Magnetic moments of Mg2LaMnAl2 (Cmcm)

The starting structure is that of CePdAl4 (Cmcm), with Pd replaced by Mn, Ce replaced by La, and the Al on one of its sites replaced by Mg.

VASP relaxed the atoms and the lattice in PBE, with PBE PAW potentials (Mg, Al, Mn_pv, La), a 520 eV cutoff, Gaussian smearing of 0.1 eV and 6×6×4 k-points along the computed cell's own vectors. The spins are collinear and spin–orbit coupling is left out, so no moment has an orbital part. An atom's moment is the part within a sphere round it, so the atoms' moments needn't add up to the cell's. In a test, such moments on V to Ni lay typically 0.2 to 0.4 μB from measured ordered moments. In a test, a search of spin orders like the one below ended with antiparallel spins for three in four known antiferromagnets, and with parallel ones for seven in eight ferromagnets.

Computing times, on virtual CPUs of a shared server
Method | k-points | Work | Runs | Total CPU time
PBE (VASP) | 6×6×4 | 1 cell of 12 atoms, relaxed | 6 | 5.6 h
A total includes any relaxation, mostly from another method's geometry, and further runs for band edges, spin states, other properties or references, whose cells and meshes can differ.

The PBE formation energy is against the pure elements, each relaxed by the same method, and has no fitted corrections. In a test on known compounds, such values lay typically 0.05 eV per atom from measured enthalpies, and over 0.18 in one case of ten. It doesn't show whether the crystal is stable against other compounds.

The crystal is orthorhombic (Cmcm). Its 12-atom cell in JSON:
{"lattice_angstrom": [[2.2008, -8.4771, 0.0], [2.2008, 8.4771, 0.0], [0.0, 0.0, 7.0866]], "species": ["Mg", "Mg", "Mg", "Mg", "Al", "Al", "Al", "Al", "Mn", "Mn", "La", "La"], "fractional": [[0.8245, 0.1755, 0.0518], [0.1755, 0.8245, 0.9482], [0.1755, 0.8245, 0.5518], [0.8245, 0.1755, 0.4482], [0.4207, 0.5793, 0.25], [0.5793, 0.4207, 0.75], [0.0, 0.0, 0.0], [0.0, 0.0, 0.5], [0.2704, 0.7296, 0.25], [0.7296, 0.2704, 0.75], [0.6074, 0.3926, 0.25], [0.3926, 0.6074, 0.75]]}

Spin moments in μB, in the same order of atoms:
PBE: −0.02 −0.02 −0.02 −0.02 −0.02 −0.02 0.01 0.01 3.41 3.41 −0.06 −0.06

Net spin moment of the 12-atom cell: PBE gives 6.57 μB
Formation energy: PBE gives 0.018 eV/atom
Volume: PBE gives 22.04 Å³ per atom

In PBE the state given has parallel spins, and no gap or one of under 0.1 eV. Its spins started with sizes of 4 μB on Mn. The crystal was first relaxed from a start with parallel spins, and two other patterns of signs were then tried at that geometry. The first state is the one given. The nearest other had antiparallel spins that cancel, and lay 16 meV per atom of Mn above it. An order that wasn't tried may lie lower. The relaxation kept the symmetry of the atoms and their starting spins. Any distortions of under 0.02 Å were then averaged out.